Relaxed structures: LuAu

Biaxial strain was applied to LuAu in the (001) plane. Positive strain is tensile. The atoms and the rest of the lattice relaxed, so that the only stress is the imposed one.

LuAu (Pm-3m), relaxed in PBE (SIESTA):
{"group": "Pm-3m", "cell": {"a": 3.518}, "sites": [["Au", "1a", 0, 0, 0], ["Lu", "1b", 0.5, 0.5, 0.5]]}

LuAu (Pm-3m), -1.5% biaxial strain in the (001) plane, relaxed in PBEsol (our DFT code):
{"group": "P4/mmm", "cell": {"a": 3.426, "c": 3.535}, "sites": [["Au", "1a", 0, 0, 0], ["Lu", "1d", 0.5, 0.5, 0.5]]}

LuAu (Pm-3m), -1.5% biaxial strain in the (001) plane, relaxed in PBE+D3(BJ) (VASP):
{"group": "P4/mmm", "cell": {"a": 3.44, "c": 3.547}, "sites": [["Au", "1a", 0, 0, 0], ["Lu", "1d", 0.5, 0.5, 0.5]]}

LuAu (Pm-3m), -1.5% biaxial strain in the (001) plane, relaxed in r2SCAN (our DFT code):
{"group": "P4/mmm", "cell": {"a": 3.453, "c": 3.566}, "sites": [["Au", "1a", 0, 0, 0], ["Lu", "1d", 0.5, 0.5, 0.5]]}

LuAu (Pm-3m), +1.5% biaxial strain in the (001) plane, relaxed in PBEsol (our DFT code):
{"group": "P4/mmm", "cell": {"a": 3.531, "c": 3.428}, "sites": [["Au", "1a", 0, 0, 0], ["Lu", "1d", 0.5, 0.5, 0.5]]}

LuAu (Pm-3m), +1.5% biaxial strain in the (001) plane, relaxed in PBE+D3(BJ) (VASP):
{"group": "P4/mmm", "cell": {"a": 3.544, "c": 3.442}, "sites": [["Au", "1a", 0, 0, 0], ["Lu", "1d", 0.5, 0.5, 0.5]]}

LuAu (Pm-3m), +1.5% biaxial strain in the (001) plane, relaxed in r2SCAN (our DFT code):
{"group": "P4/mmm", "cell": {"a": 3.558, "c": 3.447}, "sites": [["Au", "1a", 0, 0, 0], ["Lu", "1d", 0.5, 0.5, 0.5]]}

LuAu (Pm-3m), +3% biaxial strain in the (001) plane, relaxed in PBEsol (our DFT code):
{"group": "P4/mmm", "cell": {"a": 3.583, "c": 3.363}, "sites": [["Au", "1a", 0, 0, 0], ["Lu", "1d", 0.5, 0.5, 0.5]]}

LuAu (Pm-3m), +3% biaxial strain in the (001) plane, relaxed in PBE+D3(BJ) (VASP):
{"group": "P4/mmm", "cell": {"a": 3.597, "c": 3.38}, "sites": [["Au", "1a", 0, 0, 0], ["Lu", "1d", 0.5, 0.5, 0.5]]}

LuAu (Pm-3m), +3% biaxial strain in the (001) plane, relaxed in PBE (SIESTA):
{"group": "P4/mmm", "cell": {"a": 3.623, "c": 3.403}, "sites": [["Au", "1a", 0, 0, 0], ["Lu", "1d", 0.5, 0.5, 0.5]]}

LuAu (Pm-3m), +3% biaxial strain in the (001) plane, other dimensions held, relaxed in PBEsol (our DFT code):
{"group": "P4/mmm", "cell": {"a": 3.583, "c": 3.478}, "sites": [["Au", "1a", 0, 0, 0], ["Lu", "1d", 0.5, 0.5, 0.5]]}

LuAu (Pm-3m), +3% biaxial strain in the (001) plane, other dimensions held, relaxed in PBE+D3(BJ) (VASP):
{"group": "P4/mmm", "cell": {"a": 3.597, "c": 3.492}, "sites": [["Au", "1a", 0, 0, 0], ["Lu", "1d", 0.5, 0.5, 0.5]]}
